Sn2SeSC2N2F2 (Pmn21)

Sn2SeSC2N2F2 was built from SnSCNF (Pnma) by replacing 50% of the S by Se in an ordered pattern.

How was it computed?
VASP relaxed the cell in r2SCAN+rVV10, with PBE PAW potentials (C, N, F, S, Se, Sn_d), a 520 eV cutoff, Gaussian smearing of 0.02 eV. That geometry also served for the hybrid HSE06 (VASP) and the hybrid B3LYP (VASP). A copy was also relaxed with rev-vdW-DF2 (VASP).

Computing times, on virtual CPUs of a shared Intel Xeon server
Method | k-points | One run
r2SCAN+rVV10 (VASP) | 3×5×2 | 4.9 min on 8 CPUs
rev-vdW-DF2 (VASP) | 3×5×2 | 3.3 min on 8 CPUs
r2SCAN+rVV10 (VASP, second run) | 3×5×2 | 12 min on 2 CPUs
B3LYP (VASP) | 2×3×1 | 3.1 min on 8 CPUs
HSE06 (VASP) | 2×3×1 | 3.7 min on 8 CPUs
One run is the wall time to compute the 20-atom cell from scratch, at fixed geometry with those k-points, plus any analysis of its bands, orbitals and charges, which differs between methods.

The formation energy's elemental references include diamond-cubic C and the S8 molecule. B3LYP is a global hybrid with parameters that were fitted to molecules.

What does the calculation predict?
Property | r2SCAN+rVV10 | HSE06 | rev-vdW-DF2 | B3LYP
Band gap (eV) | 2.76 | 3.33 | 2.56 | 3.76
Formation energy (eV/atom) | −0.647 | n/a | −0.616 | n/a
Volume per atom (Å³) | 19.85 | n/a | 20.01 | n/a
Harmonic-mean electron mass (m_e) | 0.934 | n/a | 1.123 | n/a

In r2SCAN+rVV10 the gap is indirect.

Where are the atoms?
The crystal is orthorhombic, Pmn21 (No. 31), with a = 4.294 Å, b = 7.649 Å, c = 12.089 Å. Its sites are C 2a (0, 0.176, 0.1043), 2a (0, 0.682, 0.3933); N 2a (0, 0.062, 0.0388), 2a (0, 0.566, 0.4573); F 2a (0, 0.178, 0.4787), 2a (0, 0.664, 0.0322); Se 2a (0, 0.850, 0.2921); S 2a (0, 0.327, 0.1977); Sn 2a (0, 0.874, 0.9012), 2a (0, 0.389, 0.6042). Sn has 3 F at 2.22 to 2.38 and 1 N at 2.20 to 2.23 Å.